Relaxed structures: In2Al3As5

Films of In2Al3As5 with (100) faces were cut to different thicknesses. Each has the bulk's composition, and bare surfaces. Indices refer to the conventional cell of the ordered crystal (Imm2). On the cubic axes of the simpler crystal in which Al and In aren't told apart, (100) is of the type {110}. The in-plane lattice was held at the bulk's, and all atoms relaxed.

In2Al3As5 (Imm2), relaxed in PBEsol (VASP):
{"group": "Imm2", "cell": {"a": 4.129, "b": 20.628, "c": 5.834}, "sites": [["Al", "2a", 0, 0, 0.9979], ["Al", "4d", 0, 0.2008, 0.0009], ["As", "2b", 0, 0.5, 0.2658], ["As", "4d", 0, 0.1001, 0.2262], ["As", "4d", 0, 0.2937, 0.2658], ["In", "4d", 0, 0.3972, 0.0004]]}

The (100) surface of In2Al3As5 (Imm2), 4.1 Å film, relaxed in PBEsol (VASP):
20
Lattice="5.8321 0 0 0 20.629 0 0 0 15.0634" pbc="T T F"
As 4.227 0 5.977
As 4.228 4.326 6.206
As 4.228 16.303 6.206
As 4.014 8.306 6.428
As 4.014 12.323 6.428
In 3.168 2.109 7.099
In 3.168 18.52 7.099
Al 3.154 6.204 7.33
Al 3.154 14.425 7.33
Al 3.102 10.314 7.484
Al 0.185 0 7.58
Al 0.238 4.111 7.734
Al 0.238 16.518 7.734
In 0.253 8.205 7.964
In 0.253 12.424 7.964
As 1.097 2.008 8.636
As 1.097 18.621 8.636
As 1.312 5.988 8.857
As 1.312 14.641 8.857
As 1.313 10.314 9.087

The (100) surface of In2Al3As5 (Imm2), 6.2 Å film, relaxed in PBEsol (VASP):
30
Lattice="5.8321 0 0 0 20.629 0 0 0 17.1259" pbc="T T F"
As 4.276 8.29 6.192
As 4.276 12.339 6.192
As 4.51 0 6.278
As 4.483 4.315 6.316
As 4.483 16.314 6.316
In 3.13 2.142 6.859
Al 3.164 6.263 6.938
Al 3.125 10.314 6.899
Al 3.164 14.366 6.938
In 3.13 18.487 6.859
Al 5.536 0 8.563
As 1.097 2.082 8.562
Al 5.562 4.179 8.563
As 1.324 6.109 8.563
In 5.536 8.219 8.563
As 1.328 10.314 8.563
In 5.536 12.41 8.563
As 1.324 14.52 8.563
Al 5.562 16.45 8.563
As 1.097 18.547 8.562
Al 3.164 6.263 10.188
Al 3.124 10.314 10.227
Al 3.164 14.366 10.188
In 3.129 2.142 10.268
In 3.129 18.487 10.268
As 4.509 0 10.847
As 4.483 4.315 10.811
As 4.483 16.314 10.811
As 4.276 8.291 10.935
As 4.276 12.338 10.935

The (100) surface of In2Al3As5 (Imm2), 8.3 Å film, relaxed in PBEsol (VASP):
40
Lattice="5.8321 0 0 0 20.629 0 0 0 19.1884" pbc="T T F"
As 4.501 0 6.128
As 4.482 4.347 6.267
As 4.262 8.305 6.263
As 4.262 12.323 6.263
As 4.482 16.282 6.267
In 3.221 2.144 6.903
In 3.221 18.485 6.903
Al 3.225 6.262 7.09
Al 3.183 10.314 7.126
Al 3.225 14.367 7.09
Al 5.657 0 8.298
Al 5.677 4.164 8.405
Al 5.677 16.465 8.405
As 1.169 2.071 8.501
In 5.66 8.214 8.511
In 5.66 12.415 8.511
As 1.169 18.558 8.501
As 1.394 6.082 8.684
As 1.394 14.547 8.684
As 1.403 10.314 8.781
As 4.319 0 10.407
As 4.31 4.233 10.504
As 4.31 16.396 10.504
In 2.744 2.1 10.678
As 4.085 8.244 10.688
As 4.085 12.385 10.688
In 2.744 18.528 10.678
Al 2.761 6.15 10.783
Al 2.761 14.479 10.783
Al 2.741 10.314 10.891
Al 0.267 0 12.062
Al 0.309 4.052 12.099
Al 0.309 16.577 12.099
In 0.304 8.17 12.285
In 0.304 12.459 12.285
As 1.346 2.009 12.926
As 1.566 5.967 12.922
As 1.566 14.662 12.922
As 1.346 18.62 12.926
As 1.585 10.314 13.061
